Relaxed structures: GaTe

In GaTe, one Te atom in 16 was replaced by Na, Ta or Ir. All runs used one cell of 32 atoms, in which the atoms and the lattice relaxed.

Na substituting for Te in GaTe (P63/mmc), 1 in 16, relaxed in r2SCAN+D3(BJ):
{"group": "P3m1", "cell": {"a": 8.079, "c": 16.984}, "sites": [["Ga", "1a", 0, 0, 0.1772], ["Ga", "1a", 0, 0, 0.3193], ["Ga", "1c", "2/3", "1/3", 0.6779], ["Ga", "1c", "2/3", "1/3", 0.821], ["Ga", "3d", 0.1495, 0.2989, 0.6796], ["Ga", "3d", 0.1638, 0.3276, 0.8235], ["Ga", "3d", 0.5004, 0.0008, 0.1812], ["Ga", "3d", 0.5029, 0.0059, 0.3242], ["Na", "1a", 0, 0, 0.5394], ["Te", "1a", 0, 0, 0.904], ["Te", "1c", "2/3", "1/3", 0.1062], ["Te", "1c", "2/3", "1/3", 0.4025], ["Te", "3d", 0.0058, 0.5029, 0.609], ["Te", "3d", 0.1657, 0.3314, 0.3974], ["Te", "3d", 0.1681, 0.3361, 0.106], ["Te", "3d", 0.5007, 0.0013, 0.8967]]}

Na substituting for Te in GaTe (P63/mmc), 1 in 16, relaxed in rVV10:
{"group": "P3m1", "cell": {"a": 8.271, "c": 16.965}, "sites": [["Ga", "1a", 0, 0, 0.1743], ["Ga", "1a", 0, 0, 0.3197], ["Ga", "1c", "2/3", "1/3", 0.6755], ["Ga", "1c", "2/3", "1/3", 0.8221], ["Ga", "3d", 0.1506, 0.3012, 0.6787], ["Ga", "3d", 0.1641, 0.3282, 0.8265], ["Ga", "3d", 0.5005, 0.0009, 0.179], ["Ga", "3d", 0.5032, 0.0064, 0.3255], ["Na", "1a", 0, 0, 0.5391], ["Te", "1a", 0, 0, 0.9083], ["Te", "1c", "2/3", "1/3", 0.1022], ["Te", "1c", "2/3", "1/3", 0.4058], ["Te", "3d", 0.0059, 0.5029, 0.6052], ["Te", "3d", 0.1655, 0.3309, 0.4001], ["Te", "3d", 0.1682, 0.3365, 0.1019], ["Te", "3d", 0.5015, 0.003, 0.9007]]}

Ta substituting for Te in GaTe (P63/mmc), 1 in 16, relaxed in r2SCAN+D3(BJ):
{"group": "P3m1", "cell": {"a": 8.107, "c": 16.053}, "sites": [["Ga", "1a", 0, 0, 0.1785], ["Ga", "1a", 0, 0, 0.3289], ["Ga", "1c", "2/3", "1/3", 0.6695], ["Ga", "1c", "2/3", "1/3", 0.8189], ["Ga", "3d", 0.0034, 0.5017, 0.1876], ["Ga", "3d", 0.1329, 0.2658, 0.658], ["Ga", "3d", 0.1592, 0.3185, 0.8098], ["Ga", "3d", 0.5039, 0.0077, 0.3397], ["Ta", "1a", 0, 0, 0.5394], ["Te", "1a", 0, 0, 0.9018], ["Te", "1c", "2/3", "1/3", 0.1112], ["Te", "1c", "2/3", "1/3", 0.4198], ["Te", "3d", 0.0055, 0.5027, 0.6023], ["Te", "3d", 0.0074, 0.5037, 0.8879], ["Te", "3d", 0.161, 0.3221, 0.4189], ["Te", "3d", 0.169, 0.338, 0.1064]]}

Ta substituting for Te in GaTe (P63/mmc), 1 in 16, relaxed in rVV10:
{"group": "P3m1", "cell": {"a": 8.308, "c": 16.148}, "sites": [["Ga", "1a", 0, 0, 0.1743], ["Ga", "1a", 0, 0, 0.328], ["Ga", "1c", "2/3", "1/3", 0.671], ["Ga", "1c", "2/3", "1/3", 0.8232], ["Ga", "3d", 0.0031, 0.5015, 0.1835], ["Ga", "3d", 0.1328, 0.2656, 0.6581], ["Ga", "3d", 0.16, 0.32, 0.8127], ["Ga", "3d", 0.5045, 0.0091, 0.3387], ["Ta", "1a", 0, 0, 0.5391], ["Te", "1a", 0, 0, 0.9054], ["Te", "1c", "2/3", "1/3", 0.1057], ["Te", "1c", "2/3", "1/3", 0.421], ["Te", "3d", 0.0053, 0.5027, 0.6029], ["Te", "3d", 0.0075, 0.5037, 0.893], ["Te", "3d", 0.161, 0.322, 0.4207], ["Te", "3d", 0.1691, 0.3383, 0.1012]]}

Ir substituting for Te in GaTe (P63/mmc), 1 in 16, relaxed in r2SCAN+D3(BJ):
{"group": "P3m1", "cell": {"a": 8.117, "c": 16.288}, "sites": [["Ga", "1a", 0, 0, 0.1789], ["Ga", "1a", 0, 0, 0.3274], ["Ga", "1c", "2/3", "1/3", 0.6697], ["Ga", "1c", "2/3", "1/3", 0.8186], ["Ga", "3d", 0.0004, 0.5002, 0.3321], ["Ga", "3d", 0.0018, 0.5009, 0.1828], ["Ga", "3d", 0.1407, 0.2815, 0.6647], ["Ga", "3d", 0.1626, 0.3252, 0.8149], ["Ir", "1a", 0, 0, 0.5836], ["Te", "1a", 0, 0, 0.8998], ["Te", "1c", "2/3", "1/3", 0.1067], ["Te", "1c", "2/3", "1/3", 0.4075], ["Te", "3d", 0.0036, 0.5018, 0.891], ["Te", "3d", 0.0037, 0.5018, 0.604], ["Te", "3d", 0.1638, 0.3275, 0.409], ["Te", "3d", 0.1675, 0.3351, 0.1041]]}

Ir substituting for Te in GaTe (P63/mmc), 1 in 16, relaxed in rVV10:
{"group": "P3m1", "cell": {"a": 8.303, "c": 16.316}, "sites": [["Ga", "1a", 0, 0, 0.1765], ["Ga", "1a", 0, 0, 0.3279], ["Ga", "1c", "2/3", "1/3", 0.6694], ["Ga", "1c", "2/3", "1/3", 0.8212], ["Ga", "3d", 0.0011, 0.5005, 0.3337], ["Ga", "3d", 0.0022, 0.5011, 0.1812], ["Ga", "3d", 0.1404, 0.2807, 0.6626], ["Ga", "3d", 0.1624, 0.3248, 0.8161], ["Ir", "1a", 0, 0, 0.5797], ["Te", "1a", 0, 0, 0.9033], ["Te", "1c", "2/3", "1/3", 0.1036], ["Te", "1c", "2/3", "1/3", 0.4098], ["Te", "3d", 0.0031, 0.5016, 0.6017], ["Te", "3d", 0.0042, 0.5021, 0.8944], ["Te", "3d", 0.1629, 0.3257, 0.4127], ["Te", "3d", 0.1677, 0.3353, 0.1005]]}
